Magnetic moments of Ba4Cr6MoO16 (Fmm2)

The starting structure is that of Sr4Al6WO16 (I-43m), with Al replaced by Cr, Sr replaced by Ba, and W replaced by Mo.

VASP relaxed the atoms and the lattice in PBE+U, with PBE PAW potentials (O, Cr_pv, Mo_pv, Ba_sv_GW), a 520 eV cutoff, Gaussian smearing of 0.05 eV, U = 3.7 eV on Cr d, U = 4.38 eV on Mo d and 3×3×3 k-points along the computed cell's own vectors. r2SCAN was run once at that geometry, with no U, from the same starting spins. Its potential for Cr has the 3p shell in the core. The spins are collinear and spin–orbit coupling is left out, so no moment has an orbital part. An atom's moment is the part within a sphere round it, so the atoms' moments needn't add up to the cell's. In a test, such moments on V to Ni lay typically 0.2 to 0.4 μB from measured ordered moments. In a test, a search of spin orders like the one below ended with antiparallel spins for three in four known antiferromagnets, and with parallel ones for seven in eight ferromagnets.

Computing times, on virtual CPUs of a shared Intel Xeon server
Method | k-points | Work | Runs | Total CPU time
PBE+U (VASP) | 3×3×3 | 1 cell of 27 atoms, relaxed | 11 | 21 h
r2SCAN (VASP) | 3×3×3 | 1 cell of 27 atoms, fixed geometry | 1 | 2.9 h
A total includes any relaxation, mostly from another method's geometry, and further runs for band edges, spin states, other properties or references, whose cells and meshes can differ.

A machine-learned potential finds that the relaxed structure, once disturbed, distorts and gains about 6 meV per atom or more. The PBE+U formation energy is against the pure elements, each relaxed by the same method but with no U on Cr or Mo. It includes the fitted corrections of Wang et al. (2021) that the Materials Project uses: −0.687 eV for each O, −1.999 eV for each Cr and −3.202 eV for each Mo. In a test on known compounds, such values lay typically 0.05 eV per atom from measured enthalpies, and over 0.18 in one case of ten. It doesn't show whether the crystal is stable against other compounds.

The crystal is orthorhombic (Fmm2). Its 27-atom cell in fractional coordinates:
a, b, c = 8.807, 8.807, 8.818 Å; α, β, γ = 110.42°, 110.42°, 107.54°
O 0.9928 0.6697 0.3192
O 0.6594 0.3284 0.3351
O 0.9933 0.3243 0.6649
O 0.6611 0.6611 0.3292
O 0.6736 0.3505 0.6808
O 0.3243 0.9933 0.6649
O 0.3319 0.3319 0.6708
O 0.6697 0.9928 0.3192
O 0.658 0.3265 0
O 0.3284 0.6594 0.3351
O 0.3265 0.658 0
O 0.8081 0.8081 0.7964
O 0.2074 0.0031 0
O 0.0031 0.2074 0
O 0.0117 0.0117 0.2036
O 0.3505 0.6736 0.6808
Cr 0.2452 0.4992 0.7469
Cr 0.7451 0.2451 0.5
Cr 0.4992 0.2452 0.7469
Cr 0.7523 0.4983 0.2531
Cr 0.2451 0.7451 0.5
Cr 0.4983 0.7523 0.2531
Mo 0.0079 0.0079 0
Ba 0.4996 0.9984 0
Ba 0.9973 0.9973 0.4858
Ba 0.5115 0.5115 0.5142
Ba 0.9984 0.4996 0

Spin moments in μB, in the same order of atoms:
PBE+U: 0.00 −0.01 −0.01 0.00 0.00 0.01 0.00 0.00 0.00 0.01 0.00 0.00 0.00 0.00 0.00 0.00 2.78 2.84 −2.78 2.78 −2.84 −2.78 0.00 0.00 0.00 0.00 0.00
r2SCAN: 0.00 0.02 0.02 0.00 0.00 −0.02 0.00 0.00 0.00 −0.02 0.00 0.00 0.00 0.00 0.00 0.00 2.64 2.73 −2.64 2.64 −2.73 −2.64 0.00 0.00 0.00 0.00 0.00

Property | Method and value
Net spin moment of the 27-atom cell | PBE+U gives 0.00 μB, r2SCAN gives 0.00 μB
Formation energy | PBE+U gives −2.384 eV/atom
Volume | PBE+U gives 19.50 Å³ per atom

In PBE+U the state given has antiparallel spins that cancel, and a gap at the computed k-points. Its spins started with sizes of 4 μB on Cr. The crystal was first relaxed from a start with parallel spins, and two other patterns of signs were then tried at that geometry. The lower lay 76 meV per atom of Cr below the first state, so it was relaxed in its turn and is the one given. The first had parallel spins, with a net moment of 18.00 μB for this cell. An order that wasn't tried may lie lower. The relaxation kept the symmetry of the atoms and their starting spins. Any distortions of under 0.02 Å were then averaged out. The crystal started in the space group I-43m and ended in Fmm2. That change may belong to this one state at 0 K, and need not be seen in a sample.